Relaxed structures: PbTiO3

Biaxial strain was applied to PbTiO3 in the (110) plane. Positive strain is tensile. The atoms and the rest of the lattice relaxed, so that the only stress is the imposed one.

PbTiO3 (P4mm), relaxed in LDA (GPAW):
{"group": "P4mm", "cell": {"a": 3.857, "c": 4.072}, "sites": [["O", "1b", 0.5, 0.5, 0.8956], ["O", "2c", 0, 0.5, 0.3833], ["Pb", "1a", 0, 0, 0.9969], ["Ti", "1b", 0.5, 0.5, 0.4596]]}

PbTiO3 (P4mm), relaxed in SCAN+rVV10 (VASP):
{"group": "P4mm", "cell": {"a": 3.882, "c": 4.189}, "sites": [["O", "1b", 0.5, 0.5, 0.8873], ["O", "2c", 0, 0.5, 0.3817], ["Pb", "1a", 0, 0, 0.0047], ["Ti", "1b", 0.5, 0.5, 0.4634]]}

PbTiO3 (P4mm), relaxed in r2SCANh (VASP):
{"group": "P4mm", "cell": {"a": 3.848, "c": 4.401}, "sites": [["O", "1b", 0.5, 0.5, 0.8714], ["O", "2c", 0, 0.5, 0.3765], ["Pb", "1a", 0, 0, 0.02], ["Ti", "1b", 0.5, 0.5, 0.4744]]}

PbTiO3 (P4mm), +1.5% biaxial strain in the (110) plane, relaxed in r2SCAN (VASP) (doubtful: two programs disagree under PBEsol):
{"group": "Cmm2", "cell": {"a": 5.431, "b": 5.553, "c": 4.422}, "sites": [["O", "2b", 0, 0.5, 0.1301], ["O", "4c", 0.25, 0.25, 0.6236], ["Pb", "2a", 0, 0, 0.9773], ["Ti", "2b", 0, 0.5, 0.5265]]}

PbTiO3 (P4mm), +1.5% biaxial strain in the (110) plane, relaxed in PBEsol (Quantum ESPRESSO) (doubtful: two programs disagree under PBEsol):
{"group": "Cmm2", "cell": {"a": 5.421, "b": 5.545, "c": 4.315}, "sites": [["O", "2b", 0, 0.5, 0.1234], ["O", "4c", 0.25, 0.25, 0.622], ["Pb", "2a", 0, 0, 0.9837], ["Ti", "2b", 0, 0.5, 0.5301]]}

PbTiO3 (P4mm), +1.5% biaxial strain in the (110) plane, relaxed in LDA (GPAW):
{"group": "Cmm2", "cell": {"a": 5.408, "b": 5.537, "c": 4.129}, "sites": [["O", "2b", 0, 0.5, 0.1101], ["O", "4c", 0.25, 0.25, 0.6191], ["Pb", "2a", 0, 0, 0.9952], ["Ti", "2b", 0, 0.5, 0.5377]]}

PbTiO3 (P4mm), +1.5% biaxial strain in the (110) plane, relaxed in SCAN+rVV10 (VASP):
{"group": "Cmm2", "cell": {"a": 5.446, "b": 5.573, "c": 4.251}, "sites": [["O", "2b", 0, 0.5, 0.1187], ["O", "4c", 0.25, 0.25, 0.6198], ["Pb", "2a", 0, 0, 0.9885], ["Ti", "2b", 0, 0.5, 0.5344]]}

PbTiO3 (P4mm), +1.5% biaxial strain in the (110) plane, relaxed in r2SCANh (VASP):
{"group": "Cmm2", "cell": {"a": 5.408, "b": 5.527, "c": 4.457}, "sites": [["O", "2b", 0, 0.5, 0.134], ["O", "4c", 0.25, 0.25, 0.6247], ["Pb", "2a", 0, 0, 0.9732], ["Ti", "2b", 0, 0.5, 0.5246]]}

PbTiO3 (P4mm), +1.5% biaxial strain in the (110) plane, relaxed in HSE06 (VASP) (doubtful: it relaxed to a cell whose proportions differ from the given one's by over 8%):
{"group": "Cmm2", "cell": {"a": 5.361, "b": 5.472, "c": 4.712}, "sites": [["O", "2b", 0, 0.5, 0.1529], ["O", "4c", 0.25, 0.25, 0.628], ["Pb", "2a", 0, 0, 0.955], ["Ti", "2b", 0, 0.5, 0.5173]]}

PbTiO3 (P4mm), +3% biaxial strain in the (110) plane, relaxed in r2SCAN (VASP) (doubtful: two programs disagree under PBEsol):
{"group": "Cmm2", "cell": {"a": 5.397, "b": 5.635, "c": 4.487}, "sites": [["O", "2b", 0, 0.5, 0.1362], ["O", "4c", 0.25, 0.25, 0.625], ["Pb", "2a", 0, 0, 0.9699], ["Ti", "2b", 0, 0.5, 0.5252]]}

PbTiO3 (P4mm), +3% biaxial strain in the (110) plane, relaxed in PBEsol (Quantum ESPRESSO) (doubtful: two programs disagree under PBEsol):
{"group": "Cmm2", "cell": {"a": 5.384, "b": 5.627, "c": 4.379}, "sites": [["O", "2b", 0, 0.5, 0.1297], ["O", "4c", 0.25, 0.25, 0.6236], ["Pb", "2a", 0, 0, 0.9759], ["Ti", "2b", 0, 0.5, 0.5285]]}

PbTiO3 (P4mm), +3% biaxial strain in the (110) plane, relaxed in LDA (GPAW):
{"group": "Cmm2", "cell": {"a": 5.365, "b": 5.619, "c": 4.19}, "sites": [["O", "2b", 0, 0.5, 0.1163], ["O", "4c", 0.25, 0.25, 0.6212], ["Pb", "2a", 0, 0, 0.9872], ["Ti", "2b", 0, 0.5, 0.5353]]}

PbTiO3 (P4mm), +3% biaxial strain in the (110) plane, relaxed in SCAN+rVV10 (VASP):
{"group": "Cmm2", "cell": {"a": 5.411, "b": 5.655, "c": 4.314}, "sites": [["O", "2b", 0, 0.5, 0.1248], ["O", "4c", 0.25, 0.25, 0.6215], ["Pb", "2a", 0, 0, 0.9812], ["Ti", "2b", 0, 0.5, 0.5322]]}

PbTiO3 (P4mm), +3% biaxial strain in the (110) plane, relaxed in r2SCANh (VASP):
{"group": "Cmm2", "cell": {"a": 5.375, "b": 5.608, "c": 4.523}, "sites": [["O", "2b", 0, 0.5, 0.1402], ["O", "4c", 0.25, 0.25, 0.6258], ["Pb", "2a", 0, 0, 0.9658], ["Ti", "2b", 0, 0.5, 0.5235]]}

PbTiO3 (P4mm), +3% biaxial strain in the (110) plane, relaxed in HSE06 (VASP):
{"group": "Cmm2", "cell": {"a": 5.336, "b": 5.553, "c": 4.782}, "sites": [["O", "2b", 0, 0.5, 0.1594], ["O", "4c", 0.25, 0.25, 0.6287], ["Pb", "2a", 0, 0, 0.9475], ["Ti", "2b", 0, 0.5, 0.517]]}

PbTiO3 (P4mm), +4.5% biaxial strain in the (110) plane, relaxed in r2SCAN (VASP) (doubtful: two programs disagree under PBEsol):
{"group": "Cmm2", "cell": {"a": 5.367, "b": 5.717, "c": 4.552}, "sites": [["O", "2b", 0, 0.5, 0.1424], ["O", "4c", 0.25, 0.25, 0.626], ["Pb", "2a", 0, 0, 0.9625], ["Ti", "2b", 0, 0.5, 0.5242]]}

PbTiO3 (P4mm), +4.5% biaxial strain in the (110) plane, relaxed in PBEsol (Quantum ESPRESSO) (doubtful: two programs disagree under PBEsol):
{"group": "Cmm2", "cell": {"a": 5.352, "b": 5.709, "c": 4.443}, "sites": [["O", "2b", 0, 0.5, 0.1359], ["O", "4c", 0.25, 0.25, 0.6249], ["Pb", "2a", 0, 0, 0.9683], ["Ti", "2b", 0, 0.5, 0.5272]]}

PbTiO3 (P4mm), +4.5% biaxial strain in the (110) plane, relaxed in LDA (GPAW):
{"group": "Cmm2", "cell": {"a": 5.328, "b": 5.701, "c": 4.251}, "sites": [["O", "2b", 0, 0.5, 0.1226], ["O", "4c", 0.25, 0.25, 0.623], ["Pb", "2a", 0, 0, 0.9793], ["Ti", "2b", 0, 0.5, 0.5333]]}

PbTiO3 (P4mm), +4.5% biaxial strain in the (110) plane, relaxed in SCAN+rVV10 (VASP):
{"group": "Cmm2", "cell": {"a": 5.377, "b": 5.737, "c": 4.377}, "sites": [["O", "2b", 0, 0.5, 0.1305], ["O", "4c", 0.25, 0.25, 0.623], ["Pb", "2a", 0, 0, 0.9748], ["Ti", "2b", 0, 0.5, 0.5299]]}

PbTiO3 (P4mm), +4.5% biaxial strain in the (110) plane, relaxed in r2SCANh (VASP):
{"group": "Cmm2", "cell": {"a": 5.347, "b": 5.69, "c": 4.588}, "sites": [["O", "2b", 0, 0.5, 0.1464], ["O", "4c", 0.25, 0.25, 0.6267], ["Pb", "2a", 0, 0, 0.9586], ["Ti", "2b", 0, 0.5, 0.5227]]}

PbTiO3 (P4mm), +4.5% biaxial strain in the (110) plane, relaxed in HSE06 (VASP):
{"group": "Cmm2", "cell": {"a": 5.315, "b": 5.634, "c": 4.852}, "sites": [["O", "2b", 0, 0.5, 0.1659], ["O", "4c", 0.25, 0.25, 0.6292], ["Pb", "2a", 0, 0, 0.9398], ["Ti", "2b", 0, 0.5, 0.517]]}

PbTiO3 (P4mm), +4.5% biaxial strain in the (110) plane, other dimensions held, relaxed in r2SCAN (VASP) (doubtful: two programs disagree under PBEsol):
{"group": "Cmm2", "cell": {"a": 5.471, "b": 5.717, "c": 4.552}, "sites": [["O", "2b", 0, 0.5, 0.1451], ["O", "4c", 0.25, 0.25, 0.6265], ["Pb", "2a", 0, 0, 0.9576], ["Ti", "2b", 0, 0.5, 0.5255]]}

PbTiO3 (P4mm), +4.5% biaxial strain in the (110) plane, other dimensions held, relaxed in PBEsol (Quantum ESPRESSO) (doubtful: two programs disagree under PBEsol):
{"group": "Cmm2", "cell": {"a": 5.463, "b": 5.709, "c": 4.443}, "sites": [["O", "2b", 0, 0.5, 0.139], ["O", "4c", 0.25, 0.25, 0.6255], ["Pb", "2a", 0, 0, 0.9625], ["Ti", "2b", 0, 0.5, 0.5286]]}

PbTiO3 (P4mm), +4.5% biaxial strain in the (110) plane, other dimensions held, relaxed in LDA (GPAW):
{"group": "Cmm2", "cell": {"a": 5.455, "b": 5.701, "c": 4.251}, "sites": [["O", "2b", 0, 0.5, 0.1259], ["O", "4c", 0.25, 0.25, 0.6239], ["Pb", "2a", 0, 0, 0.9728], ["Ti", "2b", 0, 0.5, 0.5347]]}

PbTiO3 (P4mm), +4.5% biaxial strain in the (110) plane, other dimensions held, relaxed in SCAN+rVV10 (VASP):
{"group": "Cmm2", "cell": {"a": 5.49, "b": 5.737, "c": 4.377}, "sites": [["O", "2b", 0, 0.5, 0.1331], ["O", "4c", 0.25, 0.25, 0.6239], ["Pb", "2a", 0, 0, 0.9692], ["Ti", "2b", 0, 0.5, 0.531]]}

PbTiO3 (P4mm), +4.5% biaxial strain in the (110) plane, other dimensions held, relaxed in r2SCANh (VASP):
{"group": "Cmm2", "cell": {"a": 5.445, "b": 5.69, "c": 4.588}, "sites": [["O", "2b", 0, 0.5, 0.1491], ["O", "4c", 0.25, 0.25, 0.6272], ["Pb", "2a", 0, 0, 0.9538], ["Ti", "2b", 0, 0.5, 0.5239]]}

PbTiO3 (P4mm), +4.5% biaxial strain in the (110) plane, other dimensions held, relaxed in HSE06 (VASP) (doubtful: it relaxed to a cell whose proportions differ from the given one's by over 8%):
{"group": "Cmm2", "cell": {"a": 5.391, "b": 5.634, "c": 4.852}, "sites": [["O", "2b", 0, 0.5, 0.1681], ["O", "4c", 0.25, 0.25, 0.6294], ["Pb", "2a", 0, 0, 0.9362], ["Ti", "2b", 0, 0.5, 0.5181]]}
